Relaxed structures: NbC

One point defect at a time was put into NbC: C vacancy; Nb vacancy. The perfect cell has 54 atoms. Its lattice was held, and the atoms relaxed.

A neutral C vacancy in NbC (Fm-3m), 54-atom cell, relaxed in r2SCAN:
{"group": "Fm-3m", "cell": {"a": 13.446}, "sites": [["C", "24e", 0, 0, 0.3329], ["C", "32f", 0.1668, 0.1668, 0.3332], ["C", "48h", 0, 0.1661, 0.1661], ["Nb", "4b", 0, 0, 0.5], ["Nb", "24e", 0, 0, 0.1735], ["Nb", "32f", 0.1656, 0.1656, 0.1656], ["Nb", "48i", 0, 0.1688, 0.3312]]}

A neutral C vacancy in NbC (Fm-3m), 54-atom cell, relaxed in PBE:
{"group": "Fm-3m", "cell": {"a": 13.455}, "sites": [["C", "24e", 0, 0, 0.333], ["C", "32f", 0.167, 0.167, 0.333], ["C", "48h", 0, 0.1661, 0.1661], ["Nb", "4b", 0, 0, 0.5], ["Nb", "24e", 0, 0, 0.1734], ["Nb", "32f", 0.1656, 0.1656, 0.1656], ["Nb", "48i", 0, 0.1686, 0.3314]]}

A neutral Nb vacancy in NbC (Fm-3m), 54-atom cell, relaxed in r2SCAN:
{"group": "Fm-3m", "cell": {"a": 13.446}, "sites": [["C", "4a", 0, 0, 0], ["C", "24e", 0, 0, 0.3305], ["C", "32f", 0.1666, 0.1666, 0.3334], ["C", "48h", 0, 0.167, 0.167], ["Nb", "24e", 0, 0, 0.162], ["Nb", "32f", 0.166, 0.166, 0.166], ["Nb", "48i", 0, 0.1632, 0.3368]]}

A neutral Nb vacancy in NbC (Fm-3m), 54-atom cell, relaxed in PBE:
{"group": "Fm-3m", "cell": {"a": 13.455}, "sites": [["C", "4a", 0, 0, 0], ["C", "24e", 0, 0, 0.3312], ["C", "32f", 0.1665, 0.1665, 0.3335], ["C", "48h", 0, 0.1669, 0.1669], ["Nb", "24e", 0, 0, 0.1626], ["Nb", "32f", 0.1661, 0.1661, 0.1661], ["Nb", "48i", 0, 0.1636, 0.3364]]}
